Relaxed structures: TaGaSeCl4

In TaGaSeCl4, every Ga atom was replaced by Al or In. Each began in the structure of TaGaSeCl4, and the atoms and the lattice relaxed within its symmetry.

TaGaSeCl4 (C2), relaxed in r2SCAN (our DFT code):
{"group": "C2", "cell": {"a": 11.253, "b": 5.839, "c": 6.665, "beta": 115.02}, "sites": [["Cl", "4c", 0.1286, 0.6188, 0.3033], ["Cl", "4c", 0.1829, 0.6448, 0.8224], ["Ga", "2a", 0, 0.9636, 0], ["Se", "2b", 0, 0.1434, 0.5], ["Ta", "2b", 0, 0.5352, 0.5]]}

TaGaSeCl4 (C2), relaxed in PBEsol (our DFT code):
{"group": "C2", "cell": {"a": 10.962, "b": 5.615, "c": 6.494, "beta": 114.91}, "sites": [["Cl", "4c", 0.1225, 0.6154, 0.285], ["Cl", "4c", 0.1937, 0.6364, 0.8228], ["Ga", "2a", 0, 0.009, 0], ["Se", "2b", 0, 0.123, 0.5], ["Ta", "2b", 0, 0.5337, 0.5]]}

TaGaSeCl4 (C2), relaxed in LDA (GPAW):
{"group": "C2", "cell": {"a": 10.611, "b": 5.377, "c": 6.324, "beta": 115.21}, "sites": [["Cl", "4c", 0.1245, 0.6116, 0.2779], ["Cl", "4c", 0.2012, 0.6343, 0.8312], ["Ga", "2a", 0, 0.0327, 0], ["Se", "2b", 0, 0.1086, 0.5], ["Ta", "2b", 0, 0.5361, 0.5]]}

TaGaSeCl4 (C2), relaxed in r2SCAN+SOC (our DFT code):
{"group": "C2", "cell": {"a": 11.251, "b": 5.84, "c": 6.661, "beta": 115.05}, "sites": [["Cl", "4c", 0.1284, 0.6187, 0.3031], ["Cl", "4c", 0.1831, 0.6445, 0.8225], ["Ga", "2a", 0, 0.9646, 0], ["Se", "2b", 0, 0.1431, 0.5], ["Ta", "2b", 0, 0.5351, 0.5]]}

TaAlSeCl4 (C2), unstable to distortion according to a learned potential, relaxed in PBEsol (our DFT code):
{"group": "C2", "cell": {"a": 11.414, "b": 5.512, "c": 6.71, "beta": 108.37}, "sites": [["Al", "2a", 0, 0.8803, 0], ["Cl", "4c", 0.1458, 0.6467, 0.3275], ["Cl", "4c", 0.151, 0.6528, 0.8223], ["Se", "2b", 0, 0.1377, 0.5], ["Ta", "2b", 0, 0.5522, 0.5]]}

TaAlSeCl4 (C2), unstable to distortion according to a learned potential, relaxed in LDA (GPAW):
{"group": "C2", "cell": {"a": 10.582, "b": 5.364, "c": 6.339, "beta": 114.66}, "sites": [["Al", "2a", 0, 0.988, 0], ["Cl", "4c", 0.1281, 0.6157, 0.279], ["Cl", "4c", 0.1986, 0.6455, 0.8293], ["Se", "2b", 0, 0.1152, 0.5], ["Ta", "2b", 0, 0.5437, 0.5]]}

TaAlSeCl4 (C2), unstable to distortion according to a learned potential, relaxed in r2SCAN+SOC (our DFT code):
{"group": "C2", "cell": {"a": 11.501, "b": 5.813, "c": 6.762, "beta": 111.68}, "sites": [["Al", "2a", 0, 0.8825, 0], ["Cl", "4c", 0.1429, 0.6365, 0.331], ["Cl", "4c", 0.1578, 0.657, 0.8252], ["Se", "2b", 0, 0.1543, 0.5], ["Ta", "2b", 0, 0.5456, 0.5]]}

TaInSeCl4 (C2), relaxed in r2SCAN (our DFT code):
{"group": "C2", "cell": {"a": 11.498, "b": 5.862, "c": 6.738, "beta": 116.86}, "sites": [["Cl", "4c", 0.1246, 0.6062, 0.3092], ["Cl", "4c", 0.1835, 0.6324, 0.8291], ["In", "2a", 0, 0.0335, 0], ["Se", "2b", 0, 0.1332, 0.5], ["Ta", "2b", 0, 0.5254, 0.5]]}

TaInSeCl4 (C2), relaxed in PBEsol (our DFT code):
{"group": "C2", "cell": {"a": 11.363, "b": 5.602, "c": 6.611, "beta": 115.82}, "sites": [["Cl", "4c", 0.12, 0.602, 0.2925], ["Cl", "4c", 0.1872, 0.6302, 0.8246], ["In", "2a", 0, 0.0613, 0], ["Se", "2b", 0, 0.1155, 0.5], ["Ta", "2b", 0, 0.5279, 0.5]]}

TaInSeCl4 (C2), relaxed in r2SCAN+SOC (our DFT code):
{"group": "C2", "cell": {"a": 11.494, "b": 5.865, "c": 6.732, "beta": 116.86}, "sites": [["Cl", "4c", 0.1244, 0.606, 0.3088], ["Cl", "4c", 0.1836, 0.6323, 0.829], ["In", "2a", 0, 0.0341, 0], ["Se", "2b", 0, 0.1332, 0.5], ["Ta", "2b", 0, 0.5253, 0.5]]}

TaInSeCl4 (C2), relaxed in LDA (SIESTA):
{"group": "C2", "cell": {"a": 10.99, "b": 5.409, "c": 6.48, "beta": 117.05}, "sites": [["Cl", "4c", 0.1332, 0.5995, 0.3071], ["Cl", "4c", 0.189, 0.6345, 0.8457], ["In", "2a", 0, 0.0607, 0], ["Se", "2b", 0, 0.1073, 0.5], ["Ta", "2b", 0, 0.5333, 0.5]]}

TaAlSeCl4 (C2), held on the lattice of TaGaSeCl4, relaxed in r2SCAN (our DFT code):
{"group": "C2", "cell": {"a": 11.251, "b": 5.84, "c": 6.664, "beta": 115.03}, "sites": [["Al", "2a", 0, 0.9068, 0], ["Cl", "4c", 0.1376, 0.6226, 0.3163], ["Cl", "4c", 0.1747, 0.6615, 0.8298], ["Se", "2b", 0, 0.1521, 0.5], ["Ta", "2b", 0, 0.5421, 0.5]]}

TaAlSeCl4 (C2), held on the lattice of TaGaSeCl4, relaxed in PBEsol (our DFT code):
{"group": "C2", "cell": {"a": 10.964, "b": 5.612, "c": 6.494, "beta": 114.93}, "sites": [["Al", "2a", 0, 0.9311, 0], ["Cl", "4c", 0.138, 0.6206, 0.308], ["Cl", "4c", 0.1813, 0.6597, 0.8353], ["Se", "2b", 0, 0.1343, 0.5], ["Ta", "2b", 0, 0.5432, 0.5]]}

TaAlSeCl4 (C2), held on the lattice of TaGaSeCl4, relaxed in r2SCAN+SOC (our DFT code):
{"group": "C2", "cell": {"a": 11.251, "b": 5.838, "c": 6.66, "beta": 115.03}, "sites": [["Al", "2a", 0, 0.9083, 0], ["Cl", "4c", 0.1372, 0.6224, 0.3157], ["Cl", "4c", 0.1749, 0.6612, 0.8294], ["Se", "2b", 0, 0.1517, 0.5], ["Ta", "2b", 0, 0.542, 0.5]]}

TaAlSeCl4 (C2), held on the lattice of TaGaSeCl4, relaxed in LDA (SIESTA):
{"group": "C2", "cell": {"a": 10.664, "b": 5.412, "c": 6.336, "beta": 115.72}, "sites": [["Al", "2a", 0, 0.0037, 0], ["Cl", "4c", 0.1286, 0.6105, 0.2843], ["Cl", "4c", 0.1983, 0.6443, 0.8359], ["Se", "2b", 0, 0.1151, 0.5], ["Ta", "2b", 0, 0.5408, 0.5]]}
